Relaxed structures from a DFT study of P on F's site in YOF (R-3m)

They can include metastable forms and reference structures, such as a clean host or a free molecule. Learned potentials proposed many of the starting structures, and made any amorphous part.

A periodic cell (F43O44PY44, charge +3, atomic moments summing to 0.7 μB), relaxed in r2SCAN:
132
Lattice="-1.8981 -1.0959 12.5995 -11.3886 2.1917 -6.2998 3.7962 -10.9587 -6.2998" pbc="T T T"
O -7.589 -8.755 -10.381
O -5.71 -7.706 -8.575
O -7.584 -4.402 -8.568
Y -7.632 -8.733 -8.171
Y -3.782 -8.783 -8.054
Y -5.693 -5.49 -8.002
F -9.498 -3.132 -7.062
F -3.831 -6.617 -6.95
F -1.957 -9.851 -6.924
F -7.619 -6.563 -6.924
F 0.041 -8.786 -5.631
F -1.912 -5.463 -5.617
F -9.546 -5.318 -5.642
F -7.602 -2.143 -5.631
F -9.467 1.133 -5.648
P -7.347 -8.846 -5.356
F -3.748 -8.738 -5.421
F -5.72 -5.541 -5.431
Y 1.917 -9.844 -4.611
Y 0.029 -6.587 -4.569
Y -3.681 -6.496 -4.641
Y -7.802 -6.266 -4.559
Y -5.688 -3.252 -4.552
Y -9.555 -3.186 -4.574
Y -7.589 -0.002 -4.564
Y -1.751 -9.867 -4.548
O -6.248 -8.031 -4.515
O 1.913 -7.663 -4.026
O -1.843 -7.646 -4.011
O -3.766 -4.371 -3.994
O -7.65 -4.221 -3.977
O -5.704 -1.103 -3.994
O -9.524 -1.042 -4.018
O -3.963 -6.693 -2.458
O -5.626 -9.897 -2.388
O -7.533 -6.546 -2.359
O -1.855 -9.838 -2.264
O 1.903 -9.834 -2.33
O 0.004 -6.556 -2.282
O -5.698 -3.292 -2.263
O -1.878 -3.288 -2.29
O -9.52 -3.249 -2.283
O -11.381 0.048 -2.284
O -7.57 -0.018 -2.327
O -3.829 0.021 -2.241
Y -1.902 -7.669 -1.751
Y -9.51 -7.637 -1.755
Y 1.887 -7.647 -1.756
Y -0.001 -4.355 -1.771
Y -9.485 -1.075 -1.76
Y -3.819 -4.394 -1.739
Y -7.603 -4.331 -1.701
Y -5.698 -1.097 -1.699
Y -1.933 -1.112 -1.695
Y -5.727 -7.691 -1.63
F -1.984 -5.516 -0.767
F -3.816 -8.775 -0.683
F -7.592 -8.748 -0.721
F 0.025 -8.746 -0.673
F -9.451 -5.481 -0.715
F -5.659 -5.518 -0.676
F -3.762 -2.238 -0.71
F 0.043 -2.175 -0.688
F -7.633 -2.167 -0.628
F -9.242 0.947 -0.594
F -0.063 -4.371 0.644
F -0.104 -10.923 0.691
F -9.452 -7.657 0.662
F -5.709 -7.686 0.665
F -1.927 -7.652 0.669
F -7.54 -4.424 0.693
F -3.787 -4.388 0.695
F -5.615 -1.163 0.665
F -1.903 -1.104 0.667
F -9.493 -1.16 0.886
Y -11.38 -2.345 1.648
Y -0.096 -8.698 1.73
Y -9.457 -5.525 1.748
Y -1.923 -5.456 1.736
Y -3.781 -2.206 1.749
Y -0.027 -2.181 1.717
O -11.334 0.734 1.733
Y -9.004 0.814 1.748
Y -7.578 -8.759 1.755
Y -3.8 -8.758 1.753
Y -5.664 -5.5 1.773
Y -7.506 -2.336 1.777
O -5.692 -9.853 2.297
O -1.931 -9.846 2.313
O 1.801 -9.771 2.285
O -7.562 -6.594 2.335
O -3.793 -6.584 2.305
O -0.031 -6.533 2.294
O -9.478 -3.361 2.3
O -5.643 -3.34 2.341
O -1.885 -3.274 2.316
O -3.74 -0.011 2.297
O -7.3 -0.179 2.372
O -11.374 -1.968 3.824
O -3.804 -8.76 4.03
O -0.023 -8.738 4.021
O -1.904 -5.453 4.018
O -3.777 -2.178 4.037
O -5.675 -5.5 4.067
O -7.576 -2.258 4.059
Y -1.909 -9.846 4.579
Y -3.772 -6.573 4.573
Y -0.011 -6.558 4.553
Y -9.481 -3.284 4.559
Y -5.657 -3.315 4.62
Y -1.888 -3.265 4.575
Y -7.5 -0.055 4.647
Y -3.772 0.014 4.569
Y -11.376 0.053 4.677
F 0.056 -10.963 5.577
F -1.907 -7.655 5.639
F -0.002 -4.323 5.636
F -9.491 -1.069 5.596
F -5.69 -1.108 5.635
F -7.61 -4.457 5.671
F -3.726 -4.344 5.676
F -1.892 -1.039 5.678
F 0.034 -6.582 6.956
F -5.71 -3.298 6.993
F -7.606 -0.001 6.998
F -1.836 -3.203 7.175
Y -3.795 -4.372 8.049
Y -2.229 -1.031 8.049
Y -5.781 -1.083 8.071
O -1.883 -5.511 8.566
O -3.929 -2.197 8.632
O -1.864 -1.129 10.238

A periodic cell (F43O44PY44, charge +6), relaxed in r2SCAN:
132
Lattice="-1.8981 -1.0959 12.5995 -11.3886 2.1917 -6.2998 3.7962 -10.9587 -6.2998" pbc="T T T"
O -7.585 -8.757 -10.311
O -5.683 -7.662 -8.539
O -7.575 -4.372 -8.543
Y -7.594 -8.756 -8.108
Y -3.775 -8.738 -8.034
Y -5.656 -5.465 -8.021
F -7.604 -6.611 -7.009
F -3.769 -6.577 -6.969
F -9.497 -3.219 -7.014
F -1.937 -9.83 -6.919
F 0.103 -8.831 -5.665
F -1.87 -5.499 -5.601
F -9.533 -5.442 -5.592
F -7.604 -2.085 -5.637
F -9.5 1.03 -5.559
F -3.805 -8.716 -5.548
F -5.633 -5.52 -5.548
Y -7.6 -6.23 -4.832
Y 0.041 -6.611 -4.589
Y -3.668 -6.525 -4.643
Y -9.548 -3.195 -4.58
Y -1.827 -9.883 -4.542
Y 1.896 -9.871 -4.539
O -8.855 -8.021 -4.518
O -6.364 -8.041 -4.529
Y -5.662 -3.204 -4.529
Y -7.599 0.017 -4.502
O -1.858 -7.683 -4.035
O 1.911 -7.654 -3.995
O -3.792 -4.403 -3.997
O -9.528 -1.073 -3.999
O -7.602 -4.278 -3.924
O -5.717 -1.071 -3.947
P -7.598 -8.748 -3.587
O -8.858 -9.485 -2.623
O -6.318 -9.499 -2.626
O -7.588 -7.285 -2.624
O -3.942 -6.694 -2.405
O -1.843 -9.859 -2.255
O 1.908 -9.846 -2.309
O -0.014 -6.568 -2.3
O -1.938 -3.364 -2.255
O -9.543 -3.244 -2.299
O -11.436 0.008 -2.319
O -7.639 0.027 -2.254
O -5.684 -3.234 -2.247
O -3.856 0.02 -2.216
Y -1.881 -7.677 -1.776
Y 1.88 -7.652 -1.767
Y -0.012 -4.404 -1.763
Y -9.561 -1.065 -1.763
Y -3.851 -4.436 -1.738
Y -7.613 -4.125 -1.661
Y -5.749 -1.04 -1.665
Y -2.121 -1.232 -1.624
Y -5.662 -7.666 -1.47
Y -9.523 -7.634 -1.478
F -3.98 -8.955 -0.785
F -5.956 -5.552 -0.844
F -9.241 -5.529 -0.804
F -0.074 -1.93 -0.81
F 0.023 -8.742 -0.686
F -1.975 -5.555 -0.725
F -9.564 1.108 -0.697
F -3.85 -2.232 -0.643
F -7.658 -2.127 -0.639
F -7.585 -8.758 -0.447
F -1.985 -7.754 0.618
F -3.916 -4.46 0.619
F -0.035 -4.279 0.592
F -0.01 -10.889 0.744
F -9.543 -7.618 0.743
F -5.629 -7.619 0.744
F -7.572 -4.33 0.728
F -5.734 -1.1 0.736
F -1.95 -1.112 0.727
F -9.549 -1.136 0.76
Y -9.217 0.93 1.492
Y -0.126 -8.689 1.648
Y -1.954 -5.469 1.695
Y -11.372 -2.349 1.668
Y -0.06 -2.191 1.747
Y -7.58 -8.754 1.834
Y -3.8 -8.775 1.787
Y -9.453 -5.476 1.804
Y -5.684 -5.469 1.808
Y -7.546 -2.249 1.83
Y -3.823 -2.205 1.782
O -11.398 0.783 1.771
O -0.049 -6.552 2.226
O -5.692 -9.847 2.311
O -1.888 -9.843 2.322
O -7.576 -6.569 2.324
O -3.783 -6.583 2.315
O -9.488 -3.296 2.345
O -1.946 -3.324 2.273
O -3.789 -0.009 2.313
O -5.68 -3.301 2.364
O -7.546 -0.03 2.445
O 0.16 -8.827 3.898
O -11.4 -2.023 3.917
O -3.768 -8.782 4.031
O -5.662 -5.491 4.048
O -1.876 -5.497 3.997
O -7.548 -2.249 4.099
O -3.774 -2.19 4.058
Y -0.005 -6.564 4.507
Y -1.903 -3.329 4.529
Y -1.889 -9.853 4.572
Y -3.757 -6.583 4.568
Y -9.473 -3.288 4.594
Y -5.639 -3.334 4.64
Y -3.749 0.01 4.551
Y -7.364 -0.125 4.681
Y -11.388 -0.04 4.823
F 0.196 -11.134 5.494
F -9.43 -0.855 5.511
F -1.809 -7.705 5.592
F -0.016 -4.379 5.62
F -1.846 -1.054 5.601
F -7.585 -4.423 5.7
F -3.752 -4.39 5.676
F -5.616 -1.103 5.681
F 0.117 -6.609 6.925
F -7.556 -0.026 7.039
F -5.666 -3.265 7.062
F -1.85 -3.316 7.06
Y -2.183 -1.247 7.782
Y -3.804 -4.434 8.068
Y -5.754 -1.087 8.117
O -1.864 -5.523 8.571
O -3.838 -2.219 8.745

A periodic cell (F43O44PY44, charge +5, atomic moments summing to 0.6 μB), relaxed in r2SCAN:
132
Lattice="-1.8981 -1.0959 12.5995 -11.3886 2.1917 -6.2998 3.7962 -10.9587 -6.2998" pbc="T T T"
O -7.579 -8.766 -10.319
O -5.686 -7.675 -8.551
O -7.569 -4.389 -8.557
Y -7.588 -8.77 -8.107
Y -3.787 -8.757 -8.024
Y -5.656 -5.477 -8.038
F -7.609 -6.615 -7.03
F -3.771 -6.592 -6.978
F -9.498 -3.289 -6.992
F -1.928 -9.833 -6.937
F 0.117 -8.829 -5.679
F -9.545 -5.453 -5.596
F -5.631 -5.519 -5.566
F -1.873 -5.507 -5.62
F -7.6 -2.129 -5.635
F -9.489 1.043 -5.613
F -3.824 -8.747 -5.528
Y -7.606 -6.223 -4.852
Y -3.675 -6.551 -4.653
Y -1.819 -9.882 -4.568
O -6.404 -8.046 -4.592
Y 0.055 -6.597 -4.603
Y -9.546 -3.201 -4.594
Y 1.902 -9.881 -4.546
O -8.916 -7.976 -4.512
Y -5.654 -3.215 -4.548
Y -7.602 0.012 -4.529
O -1.851 -7.678 -4.054
O 1.913 -7.666 -4.005
O -3.778 -4.416 -4.018
O -9.524 -1.078 -4.026
O -5.715 -1.079 -3.969
O -7.601 -4.275 -3.939
P -7.613 -8.714 -3.612
O -6.344 -9.406 -2.657
O -7.596 -7.216 -2.651
O -8.852 -9.469 -2.629
O -3.941 -6.701 -2.413
O -1.845 -9.862 -2.264
O 1.908 -9.86 -2.318
O -0.015 -6.597 -2.316
O -1.931 -3.371 -2.265
O -5.667 -3.252 -2.272
O -9.539 -3.248 -2.309
O -11.43 0.004 -2.34
O -7.631 0.017 -2.265
O -3.85 0.011 -2.231
Y -1.885 -7.697 -1.793
Y 1.885 -7.664 -1.778
Y -3.836 -4.442 -1.761
Y -0.015 -4.439 -1.765
Y -9.555 -1.066 -1.771
Y -7.606 -4.145 -1.686
Y -5.74 -1.057 -1.683
Y -2.096 -1.237 -1.641
Y -9.513 -7.64 -1.492
Y -5.677 -7.642 -1.469
F -0.05 -1.907 -0.851
F -4.024 -8.98 -0.819
F -9.231 -5.535 -0.801
F -5.927 -5.533 -0.824
F 0.029 -8.753 -0.691
F -1.979 -5.576 -0.728
F -7.61 -2.157 -0.682
F -3.826 -2.247 -0.669
F -9.566 1.097 -0.683
F -7.568 -8.716 -0.465
F -1.986 -7.777 0.604
F -3.899 -4.457 0.614
F -0.038 -4.288 0.585
F -9.489 -1.181 0.628
F -0.042 -10.899 0.723
F -9.545 -7.636 0.732
F -5.611 -7.623 0.748
F -7.565 -4.34 0.718
F -5.693 -1.122 0.695
F -1.942 -1.119 0.708
Y -9.253 0.839 1.561
Y -0.107 -8.697 1.652
Y -1.951 -5.473 1.689
Y -11.312 -2.298 1.723
Y -0.041 -2.186 1.713
O -11.444 0.822 1.742
Y -7.575 -8.775 1.809
Y -3.797 -8.789 1.781
Y -9.45 -5.491 1.787
Y -5.681 -5.467 1.797
Y -7.557 -2.251 1.819
Y -3.82 -2.211 1.765
O -0.052 -6.558 2.219
O -5.692 -9.859 2.309
O -1.877 -9.844 2.324
O -7.567 -6.584 2.308
O -3.775 -6.589 2.309
O -9.48 -3.337 2.33
O -1.936 -3.324 2.26
O -3.782 -0.017 2.3
O -5.669 -3.307 2.352
O -7.442 -0.041 2.379
O 0.16 -8.819 3.903
O -3.771 -8.788 4.023
O -5.657 -5.501 4.038
O -1.881 -5.501 3.983
O -11.46 -2.169 4.006
O -3.769 -2.197 4.042
O -7.535 -2.278 4.084
Y -0.005 -6.557 4.514
Y -1.892 -3.331 4.524
Y -3.762 0.004 4.537
Y -1.881 -9.86 4.561
Y -3.757 -6.591 4.56
Y -9.481 -3.292 4.583
Y -5.634 -3.338 4.628
Y -7.41 -0.148 4.622
Y -11.303 -0.097 4.703
F 0.187 -11.131 5.479
F -1.815 -7.705 5.576
F -0.032 -4.385 5.617
F -1.853 -1.061 5.588
F -9.412 -0.927 5.611
F -7.572 -4.433 5.686
F -3.743 -4.395 5.666
F -5.633 -1.115 5.658
F 0.128 -6.62 6.913
F -7.534 -0.009 7.039
F -5.657 -3.268 7.051
F -1.848 -3.302 7.064
Y -2.2 -1.227 7.771
Y -3.783 -4.443 8.058
Y -5.759 -1.091 8.099
O -1.858 -5.522 8.554
O -3.84 -2.223 8.733

A periodic cell (F21O22PY22), relaxed in r2SCAN:
66
Lattice="7.5924 -6.5752 0 -7.5924 -2.1917 6.2998 -1.8981 -7.6711 -6.2998" pbc="T T T"
F -0.01 -8.795 -5.652
Y 3.779 -13.132 -4.586
Y -1.885 -9.901 -4.59
Y 1.913 -9.873 -4.574
O 3.844 -10.956 -4.056
O -1.939 -7.689 -4.09
O 0.019 -10.945 -4.015
O 1.735 -7.718 -3.97
O 1.983 -9.912 -2.359
O 5.684 -9.723 -2.375
O 0.02 -13.102 -2.256
O -1.87 -9.869 -2.331
O -0.045 -6.579 -2.294
O -3.799 -6.547 -2.329
Y 3.823 -10.948 -1.751
Y -5.708 -7.663 -1.768
Y -1.94 -7.695 -1.836
Y -3.796 -10.926 -1.746
Y 0.038 -10.924 -1.726
Y 1.875 -7.698 -1.719
Y 5.698 -7.604 -1.7
Y -0.039 -4.382 -1.729
F -4.026 -8.816 -0.86
F -5.672 -12.051 -0.691
F -1.917 -12.008 -0.681
F 1.927 -12.028 -0.659
F 0.319 -8.888 -0.743
F -7.596 -8.763 -0.685
F 3.794 -8.782 -0.693
F -1.897 -5.533 -0.673
F 1.877 -5.496 -0.689
F -0.055 -2.203 -0.669
F 5.669 -7.664 0.633
F -1.894 -14.202 0.662
F 0.006 -10.952 0.746
F -3.841 -10.901 0.745
F -5.79 -7.647 0.7
F 2.007 -7.633 0.719
F -3.727 -4.404 0.673
F -0.005 -4.405 0.686
F 3.8 -4.373 0.675
P -1.891 -8.252 0.811
Y -1.902 -12.012 1.676
Y -7.677 -8.76 1.73
Y 3.874 -8.797 1.728
Y -5.736 -5.463 1.742
Y 1.932 -5.433 1.748
Y -4.115 -8.689 1.829
Y 0.325 -8.678 1.836
Y -1.904 -5.562 1.784
O -1.896 -9.58 2.054
O 2.029 -9.931 2.313
O -7.643 -6.575 2.306
O 3.815 -6.564 2.291
O -1.866 -3.29 2.304
O -3.923 -6.519 2.378
O 0.124 -6.51 2.375
O -3.815 -8.778 4.026
O 0.032 -8.78 4.037
O -1.901 -5.497 4.022
O -3.84 -2.212 3.963
O -5.755 -5.483 4.068
Y -3.826 -6.551 4.591
Y 0.024 -6.534 4.59
Y -5.661 -3.311 4.609
F -1.897 -7.655 5.61

A periodic cell (F21O22PY22, charge +1, atomic moments summing to 0.7 μB), relaxed in r2SCAN:
66
Lattice="7.5924 -6.5752 0 -7.5924 -2.1917 6.2998 -1.8981 -7.6711 -6.2998" pbc="T T T"
F -0.01 -8.809 -5.663
Y 3.805 -13.173 -4.569
Y -1.839 -9.818 -4.586
Y 1.863 -9.97 -4.524
O -1.872 -7.652 -4.073
O 0 -10.994 -3.978
O 3.783 -11.017 -3.962
O 1.754 -7.842 -3.949
O -1.879 -9.831 -2.291
O 5.7 -9.846 -2.328
O -3.771 -6.638 -2.287
O 0.03 -6.564 -2.322
O 3.733 -6.627 -2.265
O 0.039 -13.153 -2.246
O 1.88 -9.915 -2.205
Y -1.848 -7.651 -1.876
Y 0.043 -4.386 -1.785
Y -0.018 -10.98 -1.704
Y 3.83 -10.992 -1.718
Y -3.814 -10.938 -1.712
Y -5.68 -7.72 -1.745
Y 1.849 -7.724 -1.661
Y 5.716 -7.706 -1.728
F -1.821 -5.298 -0.793
F 0.067 -2.262 -0.77
F -5.707 -12.094 -0.669
F -1.906 -12.039 -0.686
F -4.122 -8.998 -0.658
F -7.53 -8.761 -0.652
F 3.81 -8.832 -0.655
F 1.89 -5.473 -0.657
F 1.967 -12.134 -0.648
F -0.095 -8.694 -0.596
F 5.741 -7.675 0.634
F -1.898 -14.242 0.678
F -3.82 -11.113 0.74
F 0.029 -10.981 0.67
F 1.907 -7.691 0.703
F 3.82 -4.427 0.658
F 0.078 -4.325 0.707
P -2.331 -7.454 0.807
F -3.726 -4.454 0.822
F -5.639 -7.703 0.892
Y -1.897 -12.092 1.743
Y -7.577 -8.769 1.702
Y 3.792 -8.777 1.72
Y -5.731 -5.467 1.651
Y -3.962 -9.125 1.818
Y 0.04 -8.775 1.809
Y 1.942 -5.5 1.762
Y -1.66 -5.225 1.828
O -3.347 -6.857 2.01
O -1.891 -9.903 2.312
O 1.877 -9.907 2.264
O -7.59 -6.562 2.27
O 3.821 -6.594 2.291
O -1.847 -3.127 2.329
O 0.089 -6.545 2.368
O -5.509 -5.594 3.861
O -3.858 -2.249 3.94
O 0.034 -8.778 4.047
O -1.904 -5.46 4.019
Y -5.656 -3.351 4.541
Y -3.727 -6.637 4.633
Y 0.041 -6.582 4.606
F -1.881 -7.683 5.599

A periodic cell (F21O22PY22, charge +6), relaxed in r2SCAN:
66
Lattice="7.5924 -6.5752 0 -7.5924 -2.1917 6.2998 -1.8981 -7.6711 -6.2998" pbc="T T T"
F 0.105 -8.818 -5.614
F 1.851 -12.019 -5.487
Y 3.796 -13.162 -4.484
Y 1.857 -9.902 -4.462
Y -1.808 -9.809 -4.538
O -0.013 -11.002 -3.965
O 3.785 -10.961 -4.008
O -1.894 -7.665 -3.993
O 1.86 -7.711 -3.848
O -0.177 -13.285 -2.401
O 5.71 -9.667 -2.438
O -5.682 -9.821 -2.278
O -1.872 -9.827 -2.275
O -0.03 -6.536 -2.275
O 1.815 -9.911 -2.213
O -3.835 -6.537 -2.244
Y 3.76 -10.911 -1.791
Y -5.745 -7.632 -1.762
Y -1.923 -7.625 -1.786
Y 0.038 -4.344 -1.847
Y -0.082 -11.034 -1.741
Y -3.76 -10.8 -1.724
Y 1.685 -7.773 -1.628
Y 5.806 -7.677 -1.533
F -2.116 -12.197 -0.821
F 3.746 -8.434 -0.816
F -1.884 -5.364 -0.846
F -5.474 -12.077 -0.739
F 1.77 -12.091 -0.666
F -7.601 -8.829 -0.651
F -3.759 -8.733 -0.714
F 2.083 -5.663 -0.732
F 0.085 -2.225 -0.705
F -0.117 -8.715 -0.61
F 0.138 -4.451 0.614
F -3.79 -4.237 0.566
F -1.863 -14.261 0.732
F -3.709 -10.966 0.742
F -0.154 -10.982 0.732
F 5.74 -7.775 0.72
F -5.741 -7.694 0.688
F 1.827 -7.642 0.834
Y -1.857 -5.071 1.328
Y -4.128 -8.96 1.465
Y 0.24 -8.955 1.64
Y -1.922 -12.201 1.669
O -3.288 -6.81 1.665
Y -5.699 -5.515 1.658
Y 1.964 -5.457 1.714
Y -7.622 -8.792 1.767
Y 3.82 -8.698 1.77
O -1.944 -8.96 1.911
O -0.741 -6.937 1.924
O 2.025 -9.986 2.302
O -7.564 -6.569 2.252
O 3.796 -6.546 2.29
O -1.854 -3.253 2.372
P -2.161 -7.471 2.616
O -3.213 -8.279 3.651
O -1.989 -6.19 3.671
O 0.014 -8.8 3.933
O -5.534 -5.596 3.924
Y -5.608 -3.325 4.567
Y 0.052 -6.722 4.764
Y -3.854 -6.527 4.92
F -1.89 -7.702 5.802

A periodic cell (F43O44PY44, charge +6), relaxed in r2SCAN:
132
Lattice="-1.8981 -1.0959 12.5995 -11.3886 2.1917 -6.2998 3.7962 -10.9587 -6.2998" pbc="T T T"
O -7.59 -8.752 -10.335
O -5.692 -7.659 -8.568
O -7.57 -4.387 -8.538
Y -7.6 -8.755 -8.138
Y -3.793 -8.726 -8.04
Y -5.64 -5.457 -8.049
F -7.589 -6.631 -7.01
F -3.764 -6.569 -6.988
F -9.501 -3.186 -7.033
F -1.962 -9.797 -6.927
F 0.108 -8.817 -5.685
F -5.614 -5.529 -5.565
F -1.86 -5.472 -5.63
F -9.517 -5.401 -5.618
F -7.601 -2.17 -5.587
F -9.498 1.069 -5.609
F -3.877 -8.671 -5.501
Y -7.577 -6.149 -4.877
O -8.954 -7.952 -4.666
Y -3.624 -6.503 -4.662
Y -1.826 -9.877 -4.571
Y 0.05 -6.608 -4.602
Y -9.546 -3.167 -4.583
Y 1.879 -9.875 -4.534
Y -5.662 -3.169 -4.533
Y -7.618 0.03 -4.527
O -6.433 -8.044 -4.323
O -1.837 -7.665 -4.06
O 1.913 -7.657 -4.004
O -3.795 -4.381 -4.015
O -9.537 -1.049 -4.011
O -5.73 -1.041 -3.965
O -7.594 -4.283 -3.913
P -7.868 -8.583 -3.677
O -8.935 -9.361 -2.641
O -7.735 -7.27 -2.64
O -3.944 -6.7 -2.456
O -5.693 -9.865 -2.354
O -1.882 -9.841 -2.293
O 1.891 -9.848 -2.31
O -0.006 -6.559 -2.307
O -1.935 -3.351 -2.274
O -9.533 -3.216 -2.305
O -5.692 -3.21 -2.251
O -11.442 0.018 -2.342
O -7.654 0.044 -2.25
O -3.863 0.038 -2.239
Y -1.889 -7.675 -1.784
Y 1.874 -7.648 -1.779
Y -3.86 -4.44 -1.76
Y -0.003 -4.384 -1.785
Y -9.569 -1.032 -1.755
Y -7.609 -4.111 -1.653
Y -5.752 -1.02 -1.676
Y -5.632 -7.768 -1.566
Y -2.118 -1.223 -1.644
Y -9.588 -7.589 -1.388
F -5.962 -5.598 -0.931
F -0.039 -1.868 -0.882
F -9.262 -5.495 -0.773
F -1.99 -5.539 -0.755
F -3.801 -8.782 -0.688
F 0.017 -8.746 -0.692
F -3.83 -2.239 -0.68
F -7.687 -2.104 -0.625
F -9.615 1.146 -0.621
F -7.58 -8.758 -0.526
F -3.924 -4.449 0.593
F -0.041 -4.262 0.57
F -0.035 -10.907 0.724
F -1.911 -7.682 0.653
F -5.652 -7.629 0.683
F -7.54 -4.34 0.702
F -5.677 -1.117 0.675
F -1.949 -1.118 0.699
F -9.522 -7.626 0.789
F -9.629 -1.085 0.811
Y -0.118 -8.672 1.641
Y -9.224 0.937 1.624
Y -1.949 -5.463 1.669
Y -11.359 -2.397 1.65
Y -0.054 -2.172 1.711
Y -7.569 -8.754 1.797
Y -3.802 -8.751 1.752
Y -9.441 -5.48 1.813
Y -5.681 -5.462 1.778
Y -7.533 -2.25 1.804
Y -3.827 -2.197 1.756
O -11.427 0.873 1.957
O -0.029 -6.533 2.225
O -1.948 -3.309 2.249
O -5.694 -9.836 2.303
O -1.892 -9.821 2.299
O -7.559 -6.566 2.31
O -3.791 -6.569 2.289
O -9.474 -3.321 2.329
O -7.465 -0.07 2.317
O -3.796 -0.004 2.299
O -5.673 -3.292 2.35
O 0.151 -8.812 3.897
O -11.387 -2 3.867
O -3.779 -8.762 4.013
O -5.659 -5.469 4.032
O -1.888 -5.486 3.964
O -3.781 -2.175 4.041
O -7.577 -2.211 4.065
Y -1.913 -9.833 4.55
Y -3.763 -6.563 4.544
Y -0.01 -6.537 4.49
Y -1.91 -3.322 4.495
Y -3.805 0.019 4.535
Y -9.47 -3.278 4.595
Y -5.662 -3.29 4.622
Y -7.518 -0.032 4.601
Y -11.278 -0.005 4.744
F 0.163 -11.123 5.518
F -1.814 -7.685 5.569
F -0.027 -4.387 5.601
F -9.483 -1.075 5.632
F -1.843 -1.064 5.591
F -7.581 -4.409 5.687
F -3.745 -4.354 5.671
F -5.672 -1.067 5.653
F 0.116 -6.63 6.917
F -5.676 -3.241 7.048
F -7.602 0.016 7.005
F -1.809 -3.312 7.064
Y -2.236 -1.287 7.731
Y -3.812 -4.434 8.055
Y -5.787 -1.054 8.071
O -1.876 -5.524 8.555
O -3.855 -2.213 8.712

A periodic cell (F43O44PY44, charge +6), relaxed in r2SCAN:
132
Lattice="-1.8981 -1.0959 12.5995 -11.3886 2.1917 -6.2998 3.7962 -10.9587 -6.2998" pbc="T T T"
O -7.579 -8.763 -10.324
O -5.69 -7.681 -8.55
O -7.574 -4.43 -8.5
Y -7.586 -8.767 -8.127
Y -3.787 -8.749 -8.024
Y -5.651 -5.494 -8.007
F -3.753 -6.591 -6.968
F -9.508 -3.242 -7.001
F -1.99 -9.811 -6.894
F -7.589 -6.714 -6.868
F 0.146 -8.848 -5.705
F -1.818 -5.48 -5.626
F -7.597 -2.133 -5.615
F -9.535 -5.496 -5.53
F -9.475 1.067 -5.55
F -3.928 -8.662 -5.426
F -5.632 -5.692 -5.436
O -8.95 -8.087 -4.655
Y -3.581 -6.499 -4.664
Y -7.614 -6.165 -4.659
Y -1.798 -9.895 -4.578
Y 0.073 -6.617 -4.578
Y -9.551 -3.177 -4.589
Y 1.914 -9.884 -4.549
Y -5.663 -3.186 -4.526
Y -7.617 0.001 -4.483
O -1.811 -7.69 -4.065
O -6.559 -8.177 -3.987
O 1.923 -7.688 -3.985
O -3.779 -4.393 -4.008
O -7.603 -4.181 -4.015
O -9.536 -1.071 -3.993
P -7.891 -8.938 -3.914
O -5.739 -1.069 -3.929
O -8.632 -9.368 -2.641
O -3.981 -6.733 -2.491
O -5.684 -9.991 -2.381
O -7.689 -6.508 -2.386
O -1.893 -9.858 -2.3
O 1.905 -9.862 -2.309
O -0.002 -6.584 -2.293
O -1.926 -3.354 -2.251
O -9.531 -3.276 -2.314
O -5.706 -3.284 -2.251
O -11.418 -0.002 -2.314
O -7.662 0.012 -2.213
O -3.88 0.022 -2.205
Y -1.915 -7.698 -1.791
Y -0.009 -4.413 -1.763
Y 1.882 -7.685 -1.743
Y -3.867 -4.458 -1.734
Y -7.617 -4.299 -1.701
Y -9.553 -1.1 -1.735
Y -5.726 -7.716 -1.606
Y -2.128 -1.23 -1.612
Y -5.776 -1.09 -1.646
Y -9.447 -7.475 -1.455
F -0.02 -1.833 -0.872
F -2 -5.568 -0.762
F -3.86 -8.796 -0.719
F 0.003 -8.759 -0.697
F -5.73 -5.566 -0.731
F -3.843 -2.263 -0.679
F -9.493 -5.417 -0.618
F -7.676 -2.182 -0.621
F -9.609 1.146 -0.563
F -7.56 -8.751 -0.546
F -1.95 -7.7 0.638
F -0.049 -4.246 0.566
F -0.082 -10.892 0.695
F -5.682 -7.679 0.695
F -9.493 -7.639 0.747
F -7.554 -4.417 0.699
F -3.847 -4.411 0.658
F -5.661 -1.152 0.685
F -1.951 -1.119 0.702
F -9.574 -1.142 0.824
Y -0.163 -8.651 1.631
O -11.488 0.68 1.642
Y -3.825 -8.769 1.747
Y -1.961 -5.462 1.675
Y -11.362 -2.399 1.679
Y -0.046 -2.182 1.738
Y -9.152 0.848 1.655
Y -7.562 -8.757 1.812
Y -9.452 -5.51 1.824
Y -5.682 -5.496 1.771
Y -7.531 -2.32 1.791
Y -3.823 -2.226 1.765
O -0.059 -6.529 2.218
O -5.694 -9.862 2.333
O -1.906 -9.835 2.307
O -7.569 -6.59 2.345
O -3.793 -6.594 2.29
O -9.486 -3.356 2.343
O -1.924 -3.308 2.269
O -7.42 -0.129 2.307
O -3.779 -0.012 2.29
O -5.672 -3.33 2.351
O 0.193 -8.82 3.853
O -11.37 -2.026 3.906
O -3.773 -8.785 4.023
O -5.67 -5.505 4.046
O -1.898 -5.498 3.972
O -3.791 -2.195 4.043
O -7.582 -2.259 4.074
Y -1.887 -9.845 4.547
Y -3.768 -6.583 4.546
Y -0.008 -6.557 4.504
Y -1.905 -3.349 4.485
Y -3.816 0.016 4.5
Y -9.463 -3.324 4.614
Y -5.663 -3.327 4.626
Y -7.51 -0.067 4.612
Y -11.21 -0.073 4.852
F 0.31 -11.142 5.414
F -1.878 -1.081 5.511
F -1.799 -7.718 5.561
F -0.014 -4.401 5.621
F -7.57 -4.485 5.733
F -3.775 -4.377 5.669
F -9.438 -1.104 5.683
F -5.669 -1.091 5.66
F 0.018 -6.605 6.99
F -1.878 -3.378 7.015
F -7.599 0 7.022
F -5.671 -3.236 7.064
Y -2.392 -1.368 7.567
Y -3.818 -4.465 8.082
Y -5.83 -1.064 8.104
O -1.882 -5.519 8.597
O -3.869 -2.215 8.732
